Relaxed structures: Pt3SSe5

Biaxial strain was applied to Pt3SSe5 in the (0001) plane. Positive strain is tensile. The atoms and the rest of the lattice relaxed, so that the only stress is the imposed one.

Pt3SSe5 (P3m1), -2% biaxial strain in the (0001) plane, relaxed in PBE+D3(BJ) (GPAW):
{"group": "P3m1", "cell": {"a": 3.666, "c": 14.764}, "sites": [["Pt", "1b", "1/3", "2/3", 0.0076], ["Pt", "1b", "1/3", "2/3", 0.3279], ["Pt", "1b", "1/3", "2/3", 0.6674], ["S", "1a", 0, 0, 0.0884], ["Se", "1a", 0, 0, 0.4186], ["Se", "1a", 0, 0, 0.7583], ["Se", "1c", "2/3", "1/3", 0.2373], ["Se", "1c", "2/3", "1/3", 0.5766], ["Se", "1c", "2/3", "1/3", 0.9179]]}

Pt3SSe5 (P3m1), -1% biaxial strain in the (0001) plane, relaxed in PBE+D3(BJ) (GPAW):
{"group": "P3m1", "cell": {"a": 3.704, "c": 14.528}, "sites": [["Pt", "1b", "1/3", "2/3", 0.0069], ["Pt", "1b", "1/3", "2/3", 0.3282], ["Pt", "1b", "1/3", "2/3", 0.6678], ["S", "1a", 0, 0, 0.0878], ["Se", "1a", 0, 0, 0.4188], ["Se", "1a", 0, 0, 0.7586], ["Se", "1c", "2/3", "1/3", 0.2376], ["Se", "1c", "2/3", "1/3", 0.5769], ["Se", "1c", "2/3", "1/3", 0.9175]]}

Pt3SSe5 (P3m1), +2% biaxial strain in the (0001) plane, other dimensions held, relaxed in PBE+D3(BJ) (GPAW):
{"group": "P3m1", "cell": {"a": 3.816, "c": 14.304}, "sites": [["Pt", "1b", "1/3", "2/3", 0.0061], ["Pt", "1b", "1/3", "2/3", 0.3289], ["Pt", "1b", "1/3", "2/3", 0.6679], ["S", "1a", 0, 0, 0.0849], ["Se", "1a", 0, 0, 0.417], ["Se", "1a", 0, 0, 0.7563], ["Se", "1c", "2/3", "1/3", 0.2405], ["Se", "1c", "2/3", "1/3", 0.5794], ["Se", "1c", "2/3", "1/3", 0.9192]]}
